Relaxed structures: TiCrC2

One point defect at a time was put into TiCrC2: Ti vacancy; Cr vacancy; Ti-on-Cr antisite. The perfect cell has 28 atoms. Its lattice was held, and the atoms relaxed.

TiCrC2 (R-3m), relaxed in r2SCAN+rVV10:
{"group": "R-3m", "cell": {"a": 2.944, "c": 14.509}, "sites": [["C", "6c", 0, 0, 0.2543], ["Cr", "3a", 0, 0, 0], ["Ti", "3b", 0, 0, 0.5]]}

A neutral Ti vacancy in TiCrC2 (R-3m), 28-atom cell, relaxed in r2SCAN:
{"group": "R-3", "cell": {"a": 7.803, "c": 14.533}, "sites": [["C", "6c", 0, 0, 0.2447], ["C", "18f", 0.0417, 0.8051, 0.421], ["C", "18f", 0.0464, 0.8121, 0.9119], ["Cr", "3b", 0, 0, 0.5], ["Cr", "18f", 0.069, 0.8384, 0.1599], ["Ti", "18f", 0.0508, 0.8078, 0.6697]]}

A neutral Ti vacancy in TiCrC2 (R-3m), 28-atom cell, relaxed in r2SCAN+rVV10:
{"group": "R-3", "cell": {"a": 7.79, "c": 14.509}, "sites": [["C", "6c", 0, 0, 0.2552], ["C", "18f", 0.042, 0.2366, 0.921], ["C", "18f", 0.0464, 0.2341, 0.4119], ["Cr", "3a", 0, 0, 0], ["Cr", "18f", 0.068, 0.2305, 0.66], ["Ti", "18f", 0.0508, 0.2429, 0.1696]]}

A neutral Cr vacancy in TiCrC2 (R-3m), 28-atom cell, relaxed in r2SCAN:
{"group": "R-3", "cell": {"a": 7.803, "c": 14.533}, "sites": [["C", "6c", 0, 0, 0.2535], ["C", "18f", 0.0457, 0.8069, 0.4124], ["C", "18f", 0.0516, 0.8061, 0.9218], ["Cr", "18f", 0.0558, 0.8063, 0.6689], ["Ti", "3b", 0, 0, 0.5], ["Ti", "18f", 0.0525, 0.8171, 0.1635]]}

A neutral Cr vacancy in TiCrC2 (R-3m), 28-atom cell, relaxed in r2SCAN+rVV10:
{"group": "R-3", "cell": {"a": 7.79, "c": 14.509}, "sites": [["C", "6c", 0, 0, 0.2536], ["C", "18f", 0.0458, 0.2388, 0.4124], ["C", "18f", 0.0514, 0.245, 0.9219], ["Cr", "18f", 0.0552, 0.2489, 0.6687], ["Ti", "3b", 0, 0, 0.5], ["Ti", "18f", 0.0523, 0.2353, 0.1635]]}

A neutral Ti-on-Cr antisite in TiCrC2 (R-3m), 28-atom cell, relaxed in r2SCAN:
{"group": "R-3", "cell": {"a": 7.803, "c": 14.533}, "sites": [["C", "6c", 0, 0, 0.2537], ["C", "18f", 0.0481, 0.8107, 0.4126], ["C", "18f", 0.0496, 0.8061, 0.9198], ["Cr", "18f", 0.0429, 0.8112, 0.6662], ["Ti", "3a", 0, 0, 0], ["Ti", "3b", 0, 0, 0.5], ["Ti", "18f", 0.0481, 0.8099, 0.166]]}

A neutral Ti-on-Cr antisite in TiCrC2 (R-3m), 28-atom cell, relaxed in r2SCAN+rVV10:
{"group": "R-3", "cell": {"a": 7.79, "c": 14.509}, "sites": [["C", "6c", 0, 0, 0.2537], ["C", "18f", 0.0481, 0.2374, 0.4125], ["C", "18f", 0.0496, 0.2436, 0.9198], ["Cr", "18f", 0.0431, 0.232, 0.6662], ["Ti", "3a", 0, 0, 0], ["Ti", "3b", 0, 0, 0.5], ["Ti", "18f", 0.0481, 0.2381, 0.166]]}
